Relaxed structures from a DFT study of interstitial O in AlP (F-43m)

They can include metastable forms and reference structures, such as a clean host or a free molecule. Learned potentials proposed many of the starting structures, and made any amorphous part.

A periodic cell (Al27OP27), relaxed in r2SCAN:
55
Lattice="-8.2175 0 8.2175 0 8.2175 8.2175 -8.2175 8.2175 0" pbc="T T T"
Al -5.461 2.76 2.715
Al -8.2 5.522 2.698
Al -0.032 2.74 2.755
P -4.099 4.14 4.084
P -6.85 6.875 4.1
P -9.618 9.594 4.116
Al -8.174 2.791 5.439
Al -5.443 5.523 5.45
Al -2.75 2.774 5.474
Al -10.95 5.493 5.461
Al -0.034 5.52 5.506
Al -8.218 8.239 5.475
Al -5.497 10.963 5.503
P -4.087 7.007 6.701
P -6.81 4.153 6.832
P -9.575 6.858 6.837
P -12.32 9.597 6.828
P -6.861 9.598 6.869
P -9.608 12.368 6.857
Al -2.586 5.801 8.024
Al -8.16 0.077 8.171
Al -5.537 2.681 8.188
Al -10.938 2.759 8.201
Al -13.678 5.501 8.198
Al -8.198 5.493 8.213
Al -10.945 8.231 8.201
Al -5.448 8.226 8.204
Al -8.219 10.997 8.218
O -11.96 13.39 9.089
P -9.572 4.126 9.578
P -6.805 6.832 9.581
P -12.318 6.876 9.575
P -15.078 9.605 9.606
P -9.565 9.598 9.571
P -4.093 9.609 9.566
P -6.83 12.361 9.569
P -9.483 15.195 9.553
P -12.566 12.117 9.814
Al -10.941 5.502 10.938
Al -13.694 8.227 10.948
Al -8.176 8.222 10.921
Al -2.736 8.224 10.926
Al -10.916 10.923 10.991
Al -13.814 13.64 11.072
P -9.569 6.887 12.292
P -12.352 9.633 12.304
P -6.822 9.608 12.297
P -9.568 12.37 12.293
P -12.321 15.05 12.284
P -15.169 12.311 12.424
Al -10.92 8.319 13.607
Al -5.449 8.222 13.655
P -9.554 9.656 15.021
P -12.316 12.341 15.05
P -15.038 15.101 15.043

A periodic cell (Al64OP64), relaxed in r2SCAN:
129
Lattice="-10.9567 0 10.9567 0 10.9567 10.9567 -10.9567 10.9567 0" pbc="T T T"
Al -2.745 2.745 0.002
Al -5.477 2.75 2.734
Al -8.219 5.489 2.738
Al -5.487 8.22 2.745
Al -0.029 2.74 2.756
Al -8.24 10.95 2.757
P -4.108 4.124 4.101
P -6.854 6.852 4.117
P -9.607 9.581 4.125
P -12.351 12.329 4.127
Al -5.476 0.006 5.471
Al -8.201 2.762 5.477
Al -2.756 2.761 5.485
Al -10.959 5.484 5.479
Al -5.456 5.498 5.476
Al -8.224 8.216 5.49
Al -10.973 10.959 5.49
Al -5.492 10.954 5.499
Al -8.238 13.697 5.498
P -4.088 6.972 6.723
P -12.321 15.085 6.837
P -6.826 4.124 6.857
P -9.589 6.842 6.859
P -12.339 9.587 6.857
P -6.854 9.576 6.869
P -15.073 12.333 6.852
P -9.607 12.33 6.865
Al -2.571 5.755 8.03
Al -10.962 2.746 8.218
Al -13.702 5.484 8.219
Al -8.212 5.475 8.23
Al -16.441 8.227 8.216
Al -10.961 8.217 8.22
Al -5.454 8.202 8.215
Al -13.705 10.962 8.223
Al -8.224 10.958 8.222
Al -16.525 13.605 8.226
Al -10.964 13.718 8.226
Al -5.484 13.702 8.218
O -14.687 16.072 9.101
P -9.595 4.112 9.593
P -6.823 6.821 9.597
P -12.332 6.852 9.591
P -15.075 9.594 9.591
P -9.585 9.581 9.59
P -4.106 9.592 9.579
P -17.862 12.292 9.632
P -12.329 12.333 9.587
P -6.851 12.331 9.586
P -9.582 15.08 9.581
P -12.225 17.909 9.567
P -15.339 14.828 9.854
Al -8.202 8.208 10.945
Al -2.745 8.204 10.931
Al -10.95 10.963 10.95
Al -10.954 16.452 10.934
Al -8.271 2.726 10.987
Al -16.439 5.49 10.955
Al -10.963 5.483 10.963
Al -13.699 8.227 10.957
Al -16.456 10.936 10.972
Al -5.476 10.958 10.95
Al -0.029 10.952 10.966
Al -13.691 13.622 11.031
Al -8.215 13.707 10.951
Al -8.229 19.176 10.961
Al -16.581 16.376 11.102
P -12.335 4.117 12.33
P -15.071 6.862 12.325
P -9.59 6.861 12.322
P -17.826 9.581 12.343
P -12.33 9.607 12.319
P -6.843 9.588 12.319
P -9.584 12.339 12.319
P -4.113 12.33 12.325
P -12.331 15.083 12.308
P -6.849 15.077 12.324
P -15.079 17.778 12.302
P -9.598 17.808 12.33
P -12.353 20.532 12.33
P -20.585 12.311 12.352
P -15.113 12.309 12.36
P -17.928 15.026 12.444
Al -13.696 5.497 13.693
Al -10.95 8.24 13.681
Al -5.473 8.208 13.68
Al -13.699 10.975 13.69
Al -8.209 10.969 13.685
Al -2.749 10.957 13.7
Al -16.467 13.685 13.74
Al -10.953 13.717 13.681
Al -13.71 16.433 13.69
Al -10.972 19.173 13.7
Al -8.284 5.495 13.755
P -12.317 6.875 15.046
P -15.082 9.634 15.035
P -12.327 12.353 15.05
P -9.581 9.61 15.055
P -17.834 12.313 15.097
P -6.843 12.339 15.061
P -20.585 15.065 15.1
P -15.076 15.07 15.069
P -9.586 15.076 15.065
P -17.808 17.817 15.064
P -12.34 17.8 15.066
P -15.073 20.537 15.063
Al -10.964 5.505 16.436
Al -8.211 8.238 16.425
Al -13.672 8.307 16.359
Al -10.943 10.996 16.418
Al -13.7 13.704 16.435
Al -16.446 16.441 16.436
Al -13.702 19.173 16.438
P -12.308 9.631 17.781
P -15.07 12.335 17.805
P -9.577 12.353 17.801
P -17.813 15.073 17.807
P -12.331 15.074 17.805
P -20.533 17.829 17.792
P -15.075 17.809 17.807
P -17.805 20.561 17.803
Al -10.901 8.291 19.148
Al -13.695 10.966 19.167
Al -8.23 10.962 19.172
Al -19.175 16.453 19.168
P -12.333 12.335 20.544
P -15.072 15.073 20.545
P -17.81 17.818 20.544
P -20.533 20.578 20.556

A periodic cell (Al27OP27), relaxed in HSE06:
55
Lattice="-8.2175 0 8.2175 0 8.2175 8.2175 -8.2175 8.2175 0" pbc="T T T"
O -7.805 9.768 2.107
Al -2.698 0.034 2.733
Al -5.459 2.748 2.737
Al -8.187 5.493 2.715
Al -2.732 5.471 2.748
Al -0.242 2.882 2.952
P -4.128 4.137 4.127
P -6.836 6.895 4.075
P -9.725 9.621 4.253
Al -8.218 13.654 5.443
Al -8.19 2.74 5.463
Al -5.494 5.523 5.473
Al -8.214 8.254 5.459
Al -2.836 2.768 5.574
P -6.848 4.136 6.84
P -9.556 6.849 6.82
P -4.093 6.868 6.844
P -6.837 9.601 6.842
P -12.363 9.547 6.881
P -9.597 12.344 6.861
Al -10.912 2.721 8.216
Al -5.446 2.785 8.187
Al -8.207 5.497 8.221
Al -10.92 8.199 8.2
Al -5.459 8.235 8.211
Al -8.211 10.965 8.208
Al -10.935 13.733 8.235
P -14.825 9.316 9.342
P -12.252 6.773 9.533
P -9.606 4.157 9.578
P -6.833 6.868 9.578
P -9.574 9.586 9.572
P -4.088 9.602 9.583
P -12.306 12.348 9.585
P -6.825 12.328 9.571
P -9.537 15.107 9.57
Al -5.473 5.488 10.942
Al -13.556 8.117 10.916
Al -10.934 10.961 10.94
Al -8.207 8.22 10.951
P -9.575 6.847 12.32
P -12.297 9.576 12.297
P -6.825 9.587 12.314
P -15.045 12.327 12.313
P -9.553 12.333 12.302
P -12.288 15.06 12.288
Al -10.931 8.226 13.693
Al -13.682 10.933 13.669
Al -10.929 13.689 13.673
Al -13.671 16.407 13.652
P -12.277 12.282 15.026
P -15.004 14.956 14.96
P -9.533 9.575 15.056
Al -16.361 16.305 16.28
Al -13.65 13.639 16.393

A periodic cell (Al27OP27, charge -1, net moment 1 μB), relaxed in HSE06:
55
Lattice="-8.2175 0 8.2175 0 8.2175 8.2175 -8.2175 8.2175 0" pbc="T T T"
Al -2.73 2.723 0.04
Al -5.486 5.498 0.035
Al -8.218 8.217 0.002
Al -2.732 0.035 2.735
Al -0.038 2.723 2.732
Al -8.185 5.498 2.734
Al -2.736 5.472 2.739
Al -5.502 8.178 2.717
P -4.108 4.107 4.111
P -6.853 6.859 4.127
P -9.58 9.578 4.123
Al -5.484 0.035 5.488
Al -8.18 2.724 5.49
Al -5.48 5.472 5.484
Al -0.032 5.497 5.489
Al -8.255 8.181 5.535
Al -2.716 8.177 5.505
Al -10.957 10.946 5.481
P -9.669 6.735 6.765
P -6.844 9.581 6.847
P -9.591 12.335 6.846
P -6.855 4.119 6.856
P -4.125 6.86 6.857
P -12.314 9.577 6.858
Al -5.488 2.723 8.181
Al -8.217 5.541 8.221
Al -2.731 5.497 8.188
Al -10.898 8.18 8.181
Al -8.217 10.979 8.22
Al -5.536 8.18 8.262
P -12.323 12.324 9.441
P -9.582 4.118 9.582
P -12.31 6.86 9.583
P -15.067 9.592 9.587
P -9.589 9.581 9.594
P -4.121 9.579 9.582
P -6.844 12.335 9.593
P -9.588 15.072 9.59
P -6.763 6.733 9.676
Al -8.177 8.18 10.905
Al -5.478 10.946 10.96
Al -11.219 11.254 11.22
Al -13.472 13.479 11.183
P -9.582 6.859 12.313
P -12.327 9.434 12.329
P -6.855 9.579 12.318
P -15.212 12.324 12.331
P -9.442 12.325 12.325
O -12.326 12.352 12.329
P -12.327 15.207 12.328
Al -13.436 11.253 13.437
Al -11.181 13.482 13.474
P -9.586 9.592 15.069
P -15.065 15.072 15.067
P -12.331 12.325 15.215

A periodic cell (Al27OP27, charge -2), relaxed in HSE06:
55
Lattice="-8.2175 0 8.2175 0 8.2175 8.2175 -8.2175 8.2175 0" pbc="T T T"
Al -0.001 0.003 0.002
Al -2.735 2.733 0.036
Al -5.487 5.484 0.039
Al -2.731 0.036 2.735
Al -0.034 2.731 2.737
Al -8.181 5.484 2.732
Al -2.737 5.477 2.74
Al -5.484 8.182 2.736
P -4.108 4.104 4.111
P -6.856 6.857 4.123
P -9.574 9.576 4.125
Al -5.485 0.036 5.488
Al -8.184 2.732 5.485
Al -5.479 5.477 5.483
Al -0.037 5.483 5.49
Al -2.734 8.183 5.485
Al -10.951 10.947 5.487
Al -8.218 8.207 5.567
P -9.666 6.768 6.77
P -6.783 9.651 6.785
P -6.857 4.122 6.859
P -4.12 6.859 6.859
P -12.312 9.576 6.864
P -9.574 12.313 6.863
Al -5.483 2.732 8.185
Al -2.73 5.483 8.183
Al -8.217 5.563 8.221
Al -10.87 8.207 8.219
Al -5.564 8.207 8.223
Al -8.216 10.867 8.221
P -12.323 12.329 9.451
P -9.578 4.122 9.58
P -12.315 6.858 9.581
P -15.063 9.591 9.591
P -4.122 9.577 9.576
P -6.859 12.313 9.577
P -9.586 15.069 9.588
P -6.766 6.765 9.672
P -9.652 9.651 9.655
Al -8.215 8.207 10.873
Al -5.482 10.948 10.955
Al -11.184 11.186 11.185
Al -13.457 13.459 11.198
P -9.579 6.858 12.317
P -12.328 9.455 12.328
P -6.861 9.577 12.315
P -15.202 12.329 12.333
O -12.325 12.321 12.329
P -9.451 12.33 12.323
P -12.326 15.207 12.329
Al -13.471 11.184 13.473
Al -11.197 13.459 13.458
P -9.591 9.592 15.064
P -15.067 15.069 15.068
P -12.332 12.33 15.204

A periodic cell (Al27OP27, charge -1, net moment 1 μB), relaxed in HSE06:
55
Lattice="-8.2175 0 8.2175 0 8.2175 8.2175 -8.2175 8.2175 0" pbc="T T T"
Al -2.739 2.735 0.043
Al -5.494 5.489 0.044
Al -2.734 0.043 2.736
Al -0.049 2.733 2.739
Al -8.193 5.492 2.732
Al -2.737 5.467 2.734
Al -5.5 8.192 2.725
P -4.109 4.105 4.113
P -6.85 6.854 4.119
P -9.576 9.574 4.125
Al -5.488 0.032 5.494
Al -8.189 2.717 5.492
Al -5.478 5.473 5.483
Al -0.046 5.487 5.497
Al -8.224 8.197 5.538
Al -2.722 8.193 5.498
Al -10.952 10.943 5.479
P -9.648 6.734 6.747
P -6.768 9.624 6.77
P -6.849 4.107 6.853
P -4.114 6.854 6.852
P -12.318 9.581 6.859
P -9.595 12.322 6.861
Al -10.936 8.137 8.149
Al -5.491 2.718 8.196
Al -8.208 5.532 8.214
Al -2.729 5.493 8.199
Al -5.535 8.195 8.228
Al -0.003 8.217 8.219
Al -8.159 10.952 8.164
P -9.448 9.435 9.455
P -12.323 12.32 9.459
P -9.578 4.124 9.574
P -12.323 6.857 9.591
P -15.079 9.595 9.594
P -4.122 9.575 9.574
P -6.855 12.323 9.594
P -9.59 15.075 9.594
P -6.741 6.732 9.659
Al -8.142 8.135 10.945
Al -5.471 10.945 10.952
Al -13.498 13.492 11.205
Al -11.335 11.343 11.34
P -9.593 6.853 12.32
P -12.331 9.459 12.33
P -6.849 9.582 12.319
P -15.23 12.334 12.331
P -9.45 12.32 12.326
P -12.325 15.222 12.328
O -12.389 12.389 12.39
Al -13.525 11.195 13.517
Al -11.193 13.495 13.496
P -9.594 9.597 15.076
P -15.07 15.067 15.071
P -12.334 12.334 15.22

A periodic cell (Al27OP27), relaxed in DD-RSH-CAM:
55
Lattice="-8.2175 0 8.2175 0 8.2175 8.2175 -8.2175 8.2175 0" pbc="T T T"
O -7.798 9.778 2.112
Al -5.46 2.744 2.735
Al -8.186 5.497 2.717
Al -2.731 5.471 2.747
Al -10.92 8.248 2.736
Al -0.229 2.872 2.941
P -4.124 4.131 4.124
P -6.835 6.899 4.076
P -9.721 9.621 4.249
Al -8.22 13.654 5.443
Al -8.191 2.74 5.466
Al -5.49 5.522 5.467
Al -8.217 8.25 5.463
Al -2.831 2.761 5.574
P -6.845 4.139 6.837
P -9.562 6.844 6.82
P -4.095 6.867 6.843
P -6.832 9.597 6.837
P -12.365 9.547 6.886
P -9.596 12.342 6.864
Al -10.918 2.722 8.214
Al -5.451 2.785 8.193
Al -8.207 5.497 8.219
Al -2.715 5.518 8.232
Al -10.914 8.202 8.202
Al -5.458 8.233 8.211
Al -8.205 10.96 8.205
P -14.849 9.332 9.359
P -12.249 6.773 9.529
P -9.605 4.154 9.577
P -6.829 6.863 9.576
P -9.569 9.592 9.576
P -4.087 9.6 9.582
P -6.83 12.325 9.575
P -12.303 12.35 9.583
P -9.537 15.109 9.572
Al -5.468 5.488 10.942
Al -13.559 8.119 10.906
Al -8.203 8.217 10.947
Al -10.937 10.958 10.943
P -9.574 6.852 12.318
P -12.303 9.575 12.299
P -6.83 9.589 12.313
P -15.045 12.328 12.311
P -9.549 12.329 12.297
P -12.289 15.06 12.294
Al -10.933 8.225 13.693
Al -13.68 10.938 13.672
Al -10.926 13.683 13.668
Al -13.674 16.409 13.652
P -12.28 12.292 15.03
P -15.006 14.958 14.958
P -9.536 9.576 15.057
Al -16.36 16.308 16.284
Al -13.659 13.638 16.397

A periodic cell (Al27OP27, charge -1, net moment 1 μB), relaxed in DD-RSH-CAM:
55
Lattice="-8.2175 0 8.2175 0 8.2175 8.2175 -8.2175 8.2175 0" pbc="T T T"
Al -2.735 2.72 0.04
Al -5.488 5.497 0.033
Al -8.218 8.217 0.002
Al -2.734 0.037 2.737
Al -5.474 2.731 2.746
Al -0.038 2.721 2.736
Al -8.187 5.497 2.732
Al -2.735 5.469 2.738
Al -5.5 8.184 2.717
P -4.109 4.114 4.113
P -6.85 6.857 4.12
P -9.58 9.575 4.126
Al -5.483 0.037 5.486
Al -8.181 2.72 5.485
Al -5.483 5.471 5.486
Al -0.031 5.496 5.49
Al -8.252 8.174 5.535
Al -2.716 8.184 5.505
Al -10.958 10.947 5.477
P -9.673 6.732 6.765
P -9.593 12.336 6.845
P -6.853 4.109 6.855
P -4.119 6.856 6.853
P -12.31 9.577 6.856
P -6.854 9.575 6.857
Al -5.483 2.719 8.183
Al -8.215 5.532 8.22
Al -2.729 5.497 8.19
Al -10.901 8.176 8.184
Al -8.217 10.982 8.22
Al -5.534 8.173 8.258
P -12.322 12.324 9.443
P -9.582 4.111 9.582
P -12.315 6.856 9.586
P -15.069 9.595 9.587
P -9.579 9.574 9.584
P -4.125 9.576 9.583
P -6.842 12.336 9.595
P -9.589 15.076 9.592
P -6.761 6.73 9.679
Al -8.18 8.174 10.907
Al -11.241 11.279 11.242
Al -13.465 13.474 11.19
P -9.586 6.856 12.319
P -12.326 9.442 12.329
P -6.853 9.578 12.314
P -15.21 12.324 12.332
P -9.444 12.325 12.323
O -12.326 12.36 12.329
P -12.327 15.208 12.328
Al -13.413 11.279 13.414
Al -11.187 13.476 13.468
P -9.586 9.596 15.07
P -15.064 15.075 15.065
P -12.332 12.325 15.212

A periodic cell (Al27OP27, charge -2), relaxed in DD-RSH-CAM:
55
Lattice="-8.2175 0 8.2175 0 8.2175 8.2175 -8.2175 8.2175 0" pbc="T T T"
Al 0 0.003 0.002
Al -2.735 2.732 0.036
Al -5.487 5.484 0.039
Al -2.731 0.037 2.734
Al -0.035 2.731 2.737
Al -8.18 5.484 2.732
Al -2.737 5.477 2.74
Al -5.484 8.182 2.736
P -4.108 4.104 4.112
P -6.856 6.858 4.123
P -9.573 9.576 4.126
Al -5.485 0.037 5.489
Al -8.184 2.732 5.485
Al -5.479 5.476 5.483
Al -0.037 5.483 5.49
Al -2.734 8.183 5.485
Al -10.951 10.947 5.487
Al -8.218 8.207 5.569
P -9.669 6.765 6.767
P -6.78 9.654 6.781
P -6.858 4.123 6.859
P -4.121 6.859 6.859
P -12.311 9.575 6.865
P -9.574 12.312 6.864
Al -5.483 2.731 8.185
Al -2.73 5.483 8.183
Al -8.217 5.566 8.221
Al -10.867 8.206 8.219
Al -5.567 8.207 8.223
Al -8.216 10.864 8.221
P -12.323 12.329 9.452
P -9.578 4.123 9.58
P -12.315 6.859 9.581
P -15.063 9.592 9.591
P -4.123 9.577 9.575
P -6.86 12.313 9.577
P -9.586 15.069 9.588
P -6.762 6.761 9.676
P -9.656 9.654 9.659
Al -8.215 8.207 10.87
Al -5.482 10.948 10.955
Al -11.191 11.192 11.191
Al -13.45 13.453 11.204
P -9.579 6.859 12.316
P -12.328 9.456 12.328
P -6.862 9.577 12.314
P -15.202 12.329 12.332
O -12.325 12.321 12.329
P -9.452 12.33 12.324
P -12.326 15.207 12.328
Al -13.465 11.19 13.467
Al -11.203 13.453 13.452
P -9.591 9.592 15.064
P -15.067 15.069 15.068
P -12.331 12.33 15.204

A periodic cell (Al27OP27, charge -1, net moment 1 μB), relaxed in DD-RSH-CAM:
55
Lattice="-8.2175 0 8.2175 0 8.2175 8.2175 -8.2175 8.2175 0" pbc="T T T"
Al -0.003 0.001 0.004
Al -2.737 2.74 0.03
Al -5.489 5.486 0.032
Al -2.727 0.056 2.728
Al -0.036 2.739 2.74
Al -8.188 5.493 2.73
Al -2.736 5.47 2.738
Al -5.495 8.197 2.73
P -4.107 4.102 4.111
P -6.851 6.859 4.12
P -9.57 9.582 4.122
Al -5.492 0.043 5.497
Al -8.185 2.723 5.495
Al -5.478 5.473 5.479
Al -0.033 5.482 5.491
Al -8.242 8.185 5.537
Al -2.726 8.196 5.495
Al -10.949 10.944 5.48
P -9.661 6.723 6.745
P -6.794 9.595 6.802
P -6.85 4.116 6.854
P -4.117 6.856 6.851
P -12.317 9.585 6.86
P -9.586 12.323 6.859
Al -10.94 8.135 8.148
Al -5.493 2.722 8.19
Al -8.211 5.537 8.218
Al -2.726 5.495 8.192
Al -5.529 8.182 8.249
Al -8.178 10.944 8.183
P -12.319 12.318 9.442
P -9.47 9.436 9.474
P -9.58 4.124 9.578
P -12.324 6.854 9.592
P -15.074 9.596 9.593
P -4.12 9.589 9.571
P -6.852 12.324 9.586
P -9.589 15.075 9.594
P -6.734 6.717 9.672
Al -8.14 8.133 10.942
Al -5.477 10.946 10.955
Al -13.453 13.484 11.223
Al -11.337 11.36 11.336
P -9.588 6.854 12.323
P -12.335 9.481 12.337
P -6.856 9.583 12.322
P -15.194 12.324 12.339
P -9.441 12.319 12.324
O -12.339 12.447 12.335
P -12.325 15.255 12.328
Al -11.221 13.485 13.453
Al -13.601 11.096 13.594
P -9.59 9.596 15.069
P -15.071 15.071 15.069
P -12.344 12.321 15.188
